Crystal record: ZrCoCu4 (F-43m)

The starting structure is a calculated one from the Alexandria database (agm002206028).

How was it computed?
We optimised the atoms and lattice with plane-wave PBEsol in our DFT code, keeping the symmetry. For comparison we relaxed it with the hybrid HSE06 (our DFT code), the machine-learned potential MACE-MPA-0 and r2SCAN (VASP).

Computing times, on virtual CPUs of a shared AMD EPYC server
Method | k-points | One run
PBEsol (our DFT code) | 10×10×10 | 45 s on 1 CPU
r2SCAN (VASP) | 10×10×10 | not given
MS1 (VASP) | 10×10×10 | not given
HSE06 (our DFT code) | 8×8×8 | 49 s on 12 CPUs
MACE-MPA-0 | n/a | under 1 s on 1 CPU
PBEsol+DMFT (w2dynamics) | 16×16×16 | not given
One run is the wall time to compute the 6-atom cell from scratch, at fixed geometry with those k-points, plus any analysis of its bands, orbitals and charges, which differs between methods. DMFT's k-points and times are for primitive cells, which can have fewer atoms, and one run covers its bands and all the iterations of its loop.

HSE06 tends to make a metal's bands too wide and its moments too large, so a GGA is often nearer to measurement. The density of states is a broadened average over interpolated bands, and can be 20% or more from the value at the Fermi level itself. The spins were started parallel, and another order may lie lower.

Where are the atoms?
data_ZrCoCu4
_symmetry_space_group_name_H-M 'F-43m'
_symmetry_Int_Tables_number 216
_cell_length_a 6.733
_cell_length_b 6.733
_cell_length_c 6.733
_cell_angle_alpha 90
_cell_angle_beta 90
_cell_angle_gamma 90
loop_
_atom_site_label
_atom_site_fract_x
_atom_site_fract_y
_atom_site_fract_z
Co1 0.25 0.25 0.25
Cu1 0.1242 0.1242 0.6242
Zr1 0 0 0

What does the calculation predict?
Formation energy (eV/atom): PBEsol gives −0.070, MACE-MPA-0 gives −0.058
Spin moment per atom (μB): PBEsol gives 0.08, HSE06 gives 0.26, r2SCAN gives 0.20
Volume per atom (Å³): PBEsol gives 12.72, MACE-MPA-0 gives 13.28
Bulk modulus (GPa): MACE-MPA-0 gives 152
Density of states at E_F (states/eV per atom): PBEsol gives 0.84, HSE06 gives 0.41, r2SCAN gives 0.59

It has no band gap in PBEsol. It has none in HSE06 either. Dynamical mean-field theory (PBEsol+DMFT in w2dynamics; U = 7.3 eV and J = 0.88 eV on Co d) describes the paramagnet at 600 K. Such results depend on U and J. The paramagnet is a Fermi liquid. It has a mass enhancement of 1.6 and unscreened d moments of up to 0.7 μB.

What is known of its stability?
At 0 K, MACE-MPA-0 finds no imaginary vibration in a supercell of 48 atoms.